Relaxed structures: InGaAl2O6

One point defect at a time was put into InGaAl2O6: In vacancy; Ga interstitial. The perfect cell has 40 atoms. Its lattice was held, and the atoms relaxed.

A neutral In vacancy in InGaAl2O6 (R3), 40-atom cell, spin-polarized, relaxed in PBE (VASP):
{"group": "R3", "cell": {"a": 10.166, "c": 13.579}, "sites": [["Al", "3a", 0, 0, 0.6481], ["Al", "3a", 0, 0, 0.8566], ["Al", "9b", 0.002, 0.499, 0.6474], ["Al", "9b", 0.0098, 0.5017, 0.8559], ["Ga", "3a", 0, 0, 0.3212], ["Ga", "9b", 0.1661, 0.3336, 0.6872], ["In", "9b", 0.0039, 0.5029, 0.1386], ["O", "9b", 0.0003, 0.17, 0.2565], ["O", "9b", 0.0011, 0.1719, 0.5872], ["O", "9b", 0.0031, 0.667, 0.2523], ["O", "9b", 0.0144, 0.8669, 0.7501], ["O", "9b", 0.0161, 0.3157, 0.0851], ["O", "9b", 0.0236, 0.8075, 0.0824], ["O", "9b", 0.1682, 0.0067, 0.9223], ["O", "9b", 0.1833, 0.7025, 0.0805]]}

A neutral Ga interstitial in InGaAl2O6 (R3), 40-atom cell, relaxed in PBE (VASP):
{"group": "R3", "cell": {"a": 10.166, "c": 13.579}, "sites": [["Al", "3a", 0, 0, 0.1524], ["Al", "3a", 0, 0, 0.3508], ["Al", "9b", 0.0014, 0.501, 0.3617], ["Al", "9b", 0.1676, 0.8314, 0.488], ["Ga", "3a", 0, 0, 0.7465], ["Ga", "3a", 0, 0, 0.9086], ["Ga", "9b", 0.0084, 0.5054, 0.8606], ["In", "3a", 0, 0, 0.5572], ["In", "9b", 0.1668, 0.3369, 0.9818], ["O", "9b", 0.0054, 0.6708, 0.7628], ["O", "9b", 0.0066, 0.1707, 0.0927], ["O", "9b", 0.0101, 0.3612, 0.2471], ["O", "9b", 0.0115, 0.8676, 0.2552], ["O", "9b", 0.0173, 0.808, 0.5864], ["O", "9b", 0.1444, 0.4683, 0.4118], ["O", "9b", 0.1577, 0.0038, 0.4284], ["O", "9b", 0.1756, 0.7042, 0.6018]]}
